Trigonal VNbMoP3 from first principles

VNbMoP3 was built from TaNbMoP3 (R3; itself made from MoP by substitution) by replacing Ta by V.

Structure relaxed by r2SCAN in our DFT code. Relaxed separately: the hybrid HSE06 (our DFT code) and PBEsol (our DFT code).

Computing times, on virtual CPUs of a shared AMD EPYC server
Method | k-points | One run
r2SCAN (our DFT code) | 9×9×9 | 94 s on 1 CPU
PBEsol (our DFT code) | 9×9×9 | 43 s on 1 CPU
TM (VASP) | 9×9×9 | not given
r2SCAN+SOC (our DFT code) | 9×9×9 | 98 s on 2 CPUs
HSE06 (our DFT code) | 9×9×9 | 71 s on 6 CPUs
RPA@r2SCAN (VASP) | n/a | not given
One run is the wall time to compute the 6-atom cell from scratch, at fixed geometry with those k-points, plus any analysis of its bands, orbitals and charges, which differs between methods. The RPA's time for a cell covers about twenty starts of its program, on the primitive cell and several k-meshes, which count as one run.

The formation energy's elemental references include orthorhombic P. HSE06 tends to make a metal's bands too wide and its moments too large, so a GGA is often nearer to measurement. The density of states is a broadened average over interpolated bands, and can be 20% or more from the value at the Fermi level itself.

The crystal is trigonal (R3). Its primitive cell in JSON:
{"lattice_angstrom": [[2.8092, 1.6219, 3.2075], [-2.8092, 1.6219, 3.2075], [0.0, -3.2438, 3.2075]], "species": ["P", "P", "P", "Nb", "Mo", "V"], "fractional": [[0.1773, 0.494, 0.8287], [0.8287, 0.1773, 0.494], [0.494, 0.8287, 0.1773], [0.9987, 0.9987, 0.9987], [0.6688, 0.6688, 0.6688], [0.3325, 0.3325, 0.3325]]}

Property | Method and value
Formation energy (eV/atom) | r2SCAN gives −0.873, HSE06 gives −0.927, PBEsol gives −0.911
Volume per atom (Å³) | r2SCAN gives 14.61, HSE06 gives 14.25, PBEsol gives 14.25
Bulk modulus (GPa) | PBEsol gives 206
Density of states at E_F (states/eV per atom) | r2SCAN gives 0.49, HSE06 gives 0.40, PBEsol gives 0.49
Shear modulus (GPa) | PBEsol gives 130
Debye temperature from elasticity (K) | PBEsol gives 610

It has no band gap in r2SCAN, and the states at the Fermi level are mainly V d, Mo d and Nb d. It has none in HSE06 either.

At 0 K, r2SCAN finds no imaginary vibration at the zone centre. The RPA's numerical error is about 5 meV per atom in a crystal with a clear gap and 15 in one without, or at times three times that, so it doesn't resolve smaller differences. In RPA@r2SCAN (VASP), at the r2SCAN geometry, this crystal's formation energy from the elements is −0.840 eV/atom.